Crystal record: Fe2CoAl2Ga2 (Cmm2)

This crystal was built from Fe2CoAl4 (I4/mmm) by making a 2 + 2 superlattice of Al and Ga (110) planes.

We optimised the atoms and lattice with plane-wave r2SCAN in VASP, keeping the symmetry. We then ran OFR2 (VASP) on the result. For comparison we relaxed it with PBEsol (GPAW) and the machine-learned potential PET-OMat-S.

Computing times, on virtual CPUs of a shared Intel Xeon server
Method | k-points | One run
r2SCAN (VASP) | 7×7×4 | not given
r2SCAN (GPAW) | 7×7×4 | 5.2 min on 8 CPUs
PBEsol (GPAW) | 7×7×4 | 2.2 min on 8 CPUs
OFR2 (VASP) | 7×7×4 | not given
PET-OMat-S | n/a | under 1 s on 1 CPU
One run is the wall time to compute the 14-atom cell from scratch, at fixed geometry with those k-points, plus any analysis of its bands, orbitals and charges, which differs between methods.

The properties listed below are for a state with no moment on Co or Fe. OFR2 is an orbital-free form of r2SCAN, made for metals, which takes the density's Laplacian in place of the kinetic energy density. The density of states is a broadened average over interpolated bands, and can be 20% or more from the value at the Fermi level itself. A review of the runs doubts the density of states, as the average over energy may be far from the value at the Fermi level itself, and can even change the other way.

The crystal is orthorhombic (Cmm2). Its primitive cell in extended XYZ format, in Å:
14
Lattice="1.5838 -4.6159 0 -4.88 -0.0118 0 0 0 -7.9529" pbc="T T T"
Ga -0.85 -1.194 -6.013
Ga 0.792 -2.308 -3.957
Ga -2.446 -3.434 -6.013
Ga -2.44 -0.006 -3.957
Al -2.456 -3.448 -1.956
Al -2.44 -0.006 -0.01
Al -0.84 -1.179 -1.956
Al 0.792 -2.308 -0.01
Fe -0.003 -3.486 -5.944
Fe -3.28 -1.151 -1.999
Fe -3.293 -1.142 -5.944
Fe -0.016 -3.476 -1.999
Co 0 0 -7.952
Co -1.648 -2.314 -3.98

At 0 K, PET-OMat-S finds no imaginary vibration in a supercell of 56 atoms.

Property | Method and value
Formation energy (eV/atom) | r2SCAN gives −0.112, PBEsol gives −0.280, PET-OMat-S gives −0.256
Volume per atom (Å³) | r2SCAN gives 12.81, PBEsol gives 12.93, PET-OMat-S gives 13.21
Bulk modulus (GPa) | PET-OMat-S gives 147
Density of states within 0.4 eV of E_F (states/eV per atom) | r2SCAN gives 0.60, PBEsol gives 0.73, OFR2 gives 0.66

It has no band gap in r2SCAN, and the states at the Fermi level are mainly Fe d.